Computed properties of Li2IBr (P4/mmm)

This crystal was built from LiBr (Fm-3m) by replacing 50% of the Br by I in an ordered pattern.

The geometry is from r2SCAN (GPAW, 500 eV cutoff) under symmetry constraints. Single-point runs followed with G0W0@PBE (ABINIT). Values from the machine-learned potential PET-OMat-S and LAK (VASP) follow a separate relaxation.

Computing times, on virtual CPUs of a shared server
Method | k-points | One run
r2SCAN (GPAW) | 7×7×5 | 78 s on 2 CPUs
r2SCAN (Quantum ESPRESSO) | 7×7×5 | not given
LAK (VASP) | 7×7×5 | not given
HSE06 (VASP) | 4×4×3 | not given
G0W0@PBE (ABINIT) | 3×3×3 | not given
PET-OMat-S | n/a | under 1 s on 1 CPU
One run is the wall time to compute the 4-atom cell from scratch, at fixed geometry with those k-points, plus any analysis of its bands, orbitals and charges, which differs between methods.

The G0W0@PBE gap is rough, as its k-mesh is coarse. Spin-orbit coupling is left out of the properties listed below, though the crystal holds I. The formation energy's elemental references include the Br2 molecule and the I2 molecule.

{"space_group": "P4/mmm (No. 123)", "abc_angstrom": [4.106, 4.106, 5.764], "angles": [90, 90, 90], "sites": [["Li", "1a", 0, 0, 0], ["Li", "1d", 0.5, 0.5, 0.5], ["I", "1b", 0, 0, 0.5], ["Br", "1c", 0.5, 0.5, 0]]}

At 0 K, r2SCAN finds it unstable, with imaginary vibration at the zone centre (down to 78i cm⁻¹).

Band gap (eV): r2SCAN gives 5.23, G0W0@PBE gives 6.20, LAK gives 5.39
Formation energy (eV/atom): r2SCAN gives −1.639, PET-OMat-S gives −1.455, LAK gives −1.627
Volume per atom (Å³): r2SCAN gives 24.30, PET-OMat-S gives 24.28, LAK gives 24.99
Bulk modulus (GPa): r2SCAN gives 24, PET-OMat-S gives 21
Harmonic-mean electron mass (m_e): r2SCAN gives 0.364, LAK gives 0.388
Shear modulus (GPa): r2SCAN gives 16, PET-OMat-S gives 14

In r2SCAN the gap is nearly direct; the valence edge is mainly I p and Br p; the conduction edge is mainly Li s, Br s and I s.